Relaxed structures: BaAlBO3F2

In BaAlBO3F2, one Ba atom in 6 was replaced by K, Sr or La. All runs used one cell of 48 atoms, in which the atoms and the lattice relaxed.

BaAlBO3F2 (P-62c), relaxed in PBEsol (Quantum ESPRESSO):
{"group": "P-62c", "cell": {"a": 4.878, "c": 9.335}, "sites": [["Al", "2d", "1/3", "2/3", 0.75], ["B", "2c", "1/3", "2/3", 0.25], ["Ba", "2a", 0, 0, 0], ["F", "4f", "1/3", "2/3", 0.5524], ["O", "6h", 0.0566, 0.6777, 0.25]]}

K substituting for Ba in BaAlBO3F2 (P-62c), 1 in 6, spin-polarized, relaxed in PBEsol (Quantum ESPRESSO):
{"group": "P312", "cell": {"a": 8.456, "c": 9.407}, "sites": [["Al", "6l", 0.001, 0.3331, 0.2511], ["B", "6l", 0.3344, 0.0011, 0.7522], ["Ba", "1a", 0, 0, 0], ["Ba", "1c", "1/3", "2/3", 0], ["Ba", "1d", "1/3", "2/3", 0.5], ["Ba", "1e", "2/3", "1/3", 0], ["Ba", "1f", "2/3", "1/3", 0.5], ["F", "6l", 0.0048, 0.3375, 0.0541], ["F", "6l", 0.3403, 0.0023, 0.4436], ["K", "1b", 0, 0, 0.5], ["O", "6l", 0.1867, 0.4333, 0.7486], ["O", "6l", 0.2359, 0.0894, 0.7575], ["O", "6l", 0.5221, 0.1007, 0.7528]]}

Sr substituting for Ba in BaAlBO3F2 (P-62c), 1 in 6, relaxed in PBEsol (Quantum ESPRESSO):
{"group": "P312", "cell": {"a": 8.421, "c": 9.263}, "sites": [["Al", "6l", 0.3317, 0.0005, 0.253], ["B", "6l", 0.0015, 0.3342, 0.7464], ["Ba", "1a", 0, 0, 0], ["Ba", "1c", "1/3", "2/3", 0], ["Ba", "1d", "1/3", "2/3", 0.5], ["Ba", "1e", "2/3", "1/3", 0], ["Ba", "1f", "2/3", "1/3", 0.5], ["F", "6l", 0.0018, 0.3285, 0.4517], ["F", "6l", 0.3333, 0.0032, 0.0537], ["O", "6l", 0.19, 0.4351, 0.7498], ["O", "6l", 0.2309, 0.0854, 0.7447], ["O", "6l", 0.5217, 0.0992, 0.7463], ["Sr", "1b", 0, 0, 0.5]]}

La substituting for Ba in BaAlBO3F2 (P-62c), 1 in 6, spin-polarized, relaxed in PBEsol (Quantum ESPRESSO):
{"group": "P312", "cell": {"a": 8.431, "c": 9.298}, "sites": [["Al", "6l", 0.0005, 0.3313, 0.7472], ["B", "6l", 0.3351, 0.0023, 0.2542], ["Ba", "1a", 0, 0, 0], ["Ba", "1c", "1/3", "2/3", 0], ["Ba", "1d", "1/3", "2/3", 0.5], ["Ba", "1e", "2/3", "1/3", 0], ["Ba", "1f", "2/3", "1/3", 0.5], ["F", "6l", 0.0033, 0.3334, 0.9454], ["F", "6l", 0.325, 0.0008, 0.5476], ["La", "1b", 0, 0, 0.5], ["O", "6l", 0.0848, 0.2308, 0.2553], ["O", "6l", 0.0986, 0.5217, 0.2554], ["O", "6l", 0.4356, 0.1905, 0.2512]]}
